Magnetic moments of CdFe2B2O7 (R-3c)

The starting structure is that of CaAl2B2O7 (R-3c), with Al replaced by Fe, and Ca replaced by Cd.

VASP relaxed the atoms and the lattice in PBE+U, with PBE PAW potentials (B, O, Fe_pv, Cd), a 520 eV cutoff, Gaussian smearing of 0.05 eV, U = 5.3 eV on Fe d and 5×5×5 k-points along the computed cell's own vectors. r2SCAN was run once at that geometry, with no U, from the same starting spins. The spins are collinear and spin–orbit coupling is left out, so no moment has an orbital part. An atom's moment is the part within a sphere round it, so the atoms' moments needn't add up to the cell's. In a test, such moments on V to Ni lay typically 0.2 to 0.4 μB from measured ordered moments. In a test, a search of spin orders like the one below ended with antiparallel spins for three in four known antiferromagnets, and with parallel ones for seven in eight ferromagnets.

Computing times, on virtual CPUs of a shared Intel Xeon server
Method | k-points | Work | Runs | Total CPU time
PBE+U (VASP) | 5×5×5 | 1 cell of 24 atoms, relaxed | 6 | 3.2 h
r2SCAN (VASP) | 5×5×5 | 1 cell of 24 atoms, fixed geometry | 1 | 83 min
A total includes any relaxation, mostly from another method's geometry, and further runs for band edges, spin states, other properties or references, whose cells and meshes can differ.

The PBE+U formation energy is against the pure elements, each relaxed by the same method but with no U on Fe. It includes the fitted corrections of Wang et al. (2021) that the Materials Project uses: −0.687 eV for each O and −2.256 eV for each Fe. In a test on known compounds, such values lay typically 0.05 eV per atom from measured enthalpies, and over 0.18 in one case of ten. It doesn't show whether the crystal is stable against other compounds.

Property | Method and value
Net spin moment of the 24-atom cell | PBE+U gives 0.00 μB, r2SCAN gives 0.00 μB
Formation energy | PBE+U gives −2.132 eV/atom
Volume | PBE+U gives 14.33 Å³ per atom

In PBE+U the state given has antiparallel spins that cancel, and a gap at the computed k-points. Its spins started with sizes of 5 μB on Fe. The crystal was first relaxed from a start with parallel spins, and two other patterns of signs were then tried at that geometry. The lower lay 132 meV per atom of Fe below the first state, so it was relaxed in its turn and is the one given. The first had parallel spins, with a net moment of 20.00 μB for this cell. An order that wasn't tried may lie lower. The relaxation kept the symmetry of the atoms and their starting spins. Any distortions of under 0.02 Å were then averaged out.

The crystal is trigonal (R-3c). Its 24-atom cell in extended XYZ format, in Å:
24
Lattice="-4.9889 0 0 2.4944 -4.3205 0 2.4944 1.4402 15.9592" pbc="T T T"
B -2.494 -1.44 1.451
B 0 0 6.528
B 2.494 -1.44 14.508
B 0 -2.88 9.431
O 1.384 -2.935 9.414
O -1.85 -0.214 1.435
O 1.85 -2.666 14.524
O -1.755 -3.15 6.545
O -1.384 0.055 6.545
O -0.644 -1.655 9.414
O 1.111 -1.495 1.435
O -1.111 -1.385 14.524
O -1.755 -2.611 1.435
O 0.644 -1.226 6.545
O 1.755 0.269 9.414
O 0 -2.88 3.99
O 1.755 -0.269 14.524
O 0 0 11.969
Fe 0 -2.88 2.198
Fe 0 0 10.178
Fe 0 0 13.761
Fe 0 -2.88 5.782
Cd 0 0 0
Cd 2.494 -1.44 7.98

Spin moments in μB, in the same order of atoms:
PBE+U: 0.02 −0.02 −0.02 0.02 0.10 0.10 −0.10 −0.10 −0.10 0.10 0.10 −0.10 0.10 −0.10 0.10 0.00 −0.10 0.00 4.21 4.21 −4.21 −4.21 0.00 0.00
r2SCAN: 0.02 −0.02 −0.02 0.02 0.13 0.13 −0.13 −0.13 −0.13 0.13 0.13 −0.13 0.13 −0.13 0.13 0.00 −0.13 0.00 3.99 3.99 −3.99 −3.99 0.00 0.00